Relaxed structures: Ca2LaCu4Ga2

One point defect at a time was put into Ca2LaCu4Ga2: Ca vacancy; Cu vacancy (10-fold site); Ga vacancy. The perfect cell has 27 atoms. Its lattice was held, and the atoms relaxed.

Ca2LaCu4Ga2 (C2/m), relaxed in r2SCAN+rVV10:
{"group": "C2/m", "cell": {"a": 10.393, "b": 4.256, "c": 8.207, "beta": 101.3}, "sites": [["Ca", "4i", 0.1262, 0.5, 0.3869], ["Cu", "4i", 0.0818, 0, 0.637], ["Cu", "4i", 0.2392, 0.5, 0.0862], ["Ga", "4i", 0.1745, 0.5, 0.7788], ["La", "2a", 0, 0, 0]]}

A neutral Ca vacancy in Ca2LaCu4Ga2 (C2/m), 27-atom cell, relaxed in r2SCAN:
26
Lattice="5.2272 6.4085 -0.0073 -5.2272 6.4085 0.0073 -1.6087 0 8.087" pbc="T T T"
La -5.193 6.409 0.038
Cu -2.861 4.253 0.747
Cu 2.346 6.409 0.689
Cu -2.861 8.564 0.747
Ga -2.087 6.409 1.68
Ga 3.114 4.298 1.763
Ga 3.114 8.519 1.763
Cu -1.36 4.217 2.886
Cu 3.789 6.409 2.916
Cu -1.36 8.6 2.886
Ca 0.59 6.409 3.169
Ca 0.827 1.993 3.254
Ca 0.827 10.824 3.254
Ca -2.319 2.101 4.928
Ca -2.319 10.716 4.928
Cu -0.158 4.258 5.136
Cu -0.158 8.559 5.136
Cu -5.461 6.409 5.214
Ga 0.542 6.409 6.288
Ga 0.41 2.162 6.385
Ga 0.41 10.655 6.385
Cu -3.988 6.409 7.256
Cu 1.235 4.281 7.383
Cu 1.235 8.536 7.383
La -1.651 4.318 8.017
La -1.651 8.499 8.017

A neutral Ca vacancy in Ca2LaCu4Ga2 (C2/m), 27-atom cell, relaxed in PBEsol:
26
Lattice="5.1592 6.3547 -0.0079 -5.1592 6.3547 0.0079 -1.5889 0 8.0338" pbc="T T T"
La -5.132 6.355 0.035
Cu -2.836 4.223 0.736
Cu 2.305 6.355 0.68
Cu -2.836 8.487 0.736
Ga -2.056 6.355 1.687
Ga 3.058 4.258 1.763
Ga 3.058 8.451 1.763
Cu -1.335 4.189 2.868
Cu 3.74 6.355 2.905
Cu -1.335 8.52 2.868
Ca 0.606 6.355 3.14
Ca 0.815 1.975 3.225
Ca 0.815 10.734 3.225
Ca -2.296 2.091 4.9
Ca -2.296 10.618 4.9
Cu -0.171 4.226 5.099
Cu -0.171 8.484 5.099
Cu -5.396 6.355 5.18
Ga 0.519 6.355 6.234
Ga 0.418 2.139 6.327
Ga 0.418 10.571 6.327
Cu -3.918 6.355 7.22
Cu 1.232 4.245 7.334
Cu 1.232 8.465 7.334
La -1.622 4.271 7.976
La -1.622 8.438 7.976

A neutral Ca vacancy in Ca2LaCu4Ga2 (C2/m), 27-atom cell, relaxed in r2SCAN+rVV10:
26
Lattice="5.1963 6.3841 -0.0063 -5.1963 6.3841 0.0063 -1.5977 0 8.0503" pbc="T T T"
La -5.163 6.384 0.037
Cu -2.851 4.238 0.741
Cu 2.327 6.384 0.686
Cu -2.851 8.531 0.741
Ga -2.081 6.384 1.68
Ga 3.085 4.279 1.763
Ga 3.085 8.489 1.763
Cu -1.351 4.205 2.876
Cu 3.766 6.384 2.906
Cu -1.351 8.563 2.876
Ca 0.827 1.984 3.24
Ca 0.595 6.384 3.151
Ca 0.827 10.784 3.24
Ca -2.31 2.095 4.908
Ca -2.31 10.673 4.908
Cu -0.164 4.246 5.112
Cu -0.164 8.522 5.112
Cu -5.426 6.384 5.187
Ga 0.418 2.154 6.349
Ga 0.549 6.384 6.254
Ga 0.418 10.614 6.349
Cu -3.953 6.384 7.22
Cu 1.238 4.265 7.351
Cu 1.238 8.503 7.351
La -1.639 4.302 7.978
La -1.639 8.466 7.978

A neutral Cu vacancy (10-fold site) in Ca2LaCu4Ga2 (C2/m), 27-atom cell, relaxed in r2SCAN:
26
Lattice="5.2272 6.4085 -0.0073 -5.2272 6.4085 0.0073 -1.6087 0 8.087" pbc="T T T"
La 0.011 4.244 0.032
La 0.011 8.573 0.032
Cu -2.845 4.257 0.72
Cu 2.452 6.409 0.66
Cu -2.845 8.56 0.72
Ga -2.196 6.409 1.748
Ga 3.089 4.294 1.773
Ga 3.089 8.523 1.773
Cu -1.449 4.282 2.927
Cu 3.76 6.409 2.891
Cu -1.449 8.535 2.927
Ca 0.686 2.114 3.147
Ca 0.68 6.409 3.117
Ca 0.686 10.703 3.147
Ca -2.334 2.154 4.959
Ca -2.334 10.663 4.959
Cu -5.451 6.409 5.112
Ca -2.401 6.409 5.059
Cu -0.211 4.299 5.156
Cu -0.211 8.518 5.156
Ga -4.69 4.273 6.327
Ga 0.515 6.409 6.317
Ga -4.69 8.544 6.327
Cu 1.256 4.274 7.386
Cu 1.256 8.543 7.386
La -6.567 6.409 7.99

A neutral Cu vacancy (10-fold site) in Ca2LaCu4Ga2 (C2/m), 27-atom cell, relaxed in PBEsol:
26
Lattice="5.1592 6.3547 -0.0079 -5.1592 6.3547 0.0079 -1.5889 0 8.0338" pbc="T T T"
La 0.013 4.212 0.03
La 0.013 8.498 0.03
Cu -2.826 4.221 0.713
Cu 2.4 6.355 0.657
Cu -2.826 8.488 0.713
Ga -2.162 6.355 1.718
Ga 3.039 4.254 1.769
Ga 3.039 8.455 1.769
Cu -1.426 4.249 2.91
Cu 3.722 6.355 2.871
Cu -1.426 8.46 2.91
Ca 0.682 2.1 3.122
Ca 0.676 6.355 3.094
Ca 0.682 10.61 3.122
Ca -2.303 2.135 4.928
Ca -2.303 10.575 4.928
Ca -2.367 6.355 5.034
Cu -0.21 4.258 5.124
Cu -5.383 6.355 5.083
Cu -0.21 8.451 5.124
Ga -4.624 4.254 6.285
Ga 0.529 6.355 6.264
Ga -4.624 8.455 6.285
Cu 1.255 4.231 7.336
Cu 1.255 8.478 7.336
La -6.518 6.355 7.946

A neutral Cu vacancy (10-fold site) in Ca2LaCu4Ga2 (C2/m), 27-atom cell, relaxed in r2SCAN+rVV10:
26
Lattice="5.1963 6.3841 -0.0063 -5.1963 6.3841 0.0063 -1.5977 0 8.0503" pbc="T T T"
La 0.01 4.234 0.031
La 0.01 8.535 0.031
Cu -2.833 4.241 0.715
Cu 2.429 6.384 0.658
Cu -2.833 8.527 0.715
Ga -2.184 6.384 1.74
Ga 3.064 4.276 1.77
Ga 3.064 8.492 1.77
Cu -1.439 4.266 2.916
Cu 3.743 6.384 2.878
Cu -1.439 8.502 2.916
Ca 0.687 2.108 3.13
Ca 0.68 6.384 3.103
Ca 0.687 10.66 3.13
Ca -2.321 2.146 4.937
Ca -2.321 10.622 4.937
Ca -2.39 6.384 5.041
Cu -0.209 4.282 5.132
Cu -5.419 6.384 5.088
Cu -0.209 8.486 5.132
Ga -4.653 4.26 6.295
Ga 0.525 6.384 6.282
Ga -4.653 8.508 6.295
Cu 1.257 4.256 7.354
Cu 1.257 8.512 7.354
La -6.539 6.384 7.954

A neutral Ga vacancy in Ca2LaCu4Ga2 (C2/m), 27-atom cell, relaxed in r2SCAN:
26
Lattice="5.2272 6.4085 -0.0073 -5.2272 6.4085 0.0073 -1.6087 0 8.087" pbc="T T T"
La -5.154 6.409 0.048
Cu 2.327 6.409 0.615
Cu -2.789 4.294 0.768
Cu -2.789 8.523 0.768
Ga 2.993 4.329 1.77
Ga 2.993 8.488 1.77
Cu 3.826 6.409 2.893
Cu -1.475 4.165 2.953
Ca 0.586 6.409 3.011
Cu -1.475 8.652 2.953
Ca 0.683 2.19 3.151
Ca 0.683 10.627 3.151
Ca -2.316 2.061 4.965
Ca -2.346 6.409 4.972
Ca -2.316 10.756 4.965
Cu -5.35 6.409 5.137
Cu -0.204 4.286 5.15
Cu -0.204 8.531 5.15
Ga 0.585 6.409 6.232
Ga -4.638 4.297 6.34
Ga -4.638 8.52 6.34
Cu 1.265 4.29 7.359
Cu 1.265 8.527 7.359
Cu -3.877 6.409 7.572
La -1.608 4.184 8.021
La -1.608 8.633 8.021

A neutral Ga vacancy in Ca2LaCu4Ga2 (C2/m), 27-atom cell, relaxed in PBEsol:
26
Lattice="5.1592 6.3547 -0.0079 -5.1592 6.3547 0.0079 -1.5889 0 8.0338" pbc="T T T"
La -5.098 6.355 0.036
Cu 2.285 6.355 0.61
Cu -2.763 4.271 0.764
Cu -2.763 8.439 0.764
Ga 2.945 4.285 1.764
Ga 2.945 8.424 1.764
Cu -1.45 4.146 2.932
Cu 3.761 6.355 2.875
Cu -1.45 8.564 2.932
Ca 0.572 6.355 2.984
Ca 0.675 2.155 3.122
Ca 0.675 10.554 3.122
Ca -2.291 2.054 4.927
Ca -2.291 10.655 4.927
Ca -2.316 6.355 4.954
Cu -0.202 4.241 5.118
Cu -5.301 6.355 5.106
Cu -0.202 8.468 5.118
Ga 0.589 6.355 6.18
Ga -4.57 4.267 6.293
Ga -4.57 8.442 6.293
Cu 1.263 4.25 7.312
Cu 1.263 8.46 7.312
Cu -3.81 6.355 7.539
La -1.58 4.145 7.977
La -1.58 8.565 7.977

A neutral Ga vacancy in Ca2LaCu4Ga2 (C2/m), 27-atom cell, relaxed in r2SCAN+rVV10:
26
Lattice="5.1963 6.3841 -0.0063 -5.1963 6.3841 0.0063 -1.5977 0 8.0503" pbc="T T T"
La -5.122 6.384 0.048
Cu 2.309 6.384 0.612
Cu -2.775 4.283 0.766
Cu -2.775 8.485 0.766
Ga 2.969 4.312 1.768
Ga 2.969 8.457 1.768
Cu -1.466 4.155 2.94
Cu 3.802 6.384 2.881
Cu -1.466 8.613 2.94
Ca 0.579 6.384 2.991
Ca 0.681 2.18 3.135
Ca 0.681 10.588 3.135
Ca -2.305 2.055 4.942
Ca -2.334 6.384 4.946
Ca -2.305 10.714 4.942
Cu -0.203 4.268 5.127
Cu -5.322 6.384 5.113
Cu -0.203 8.501 5.127
Ga 0.588 6.384 6.198
Ga -4.604 4.282 6.307
Ga -4.604 8.486 6.307
Cu 1.265 4.273 7.328
Cu 1.265 8.495 7.328
Cu -3.843 6.384 7.543
La -1.594 4.167 7.986
La -1.594 8.601 7.986
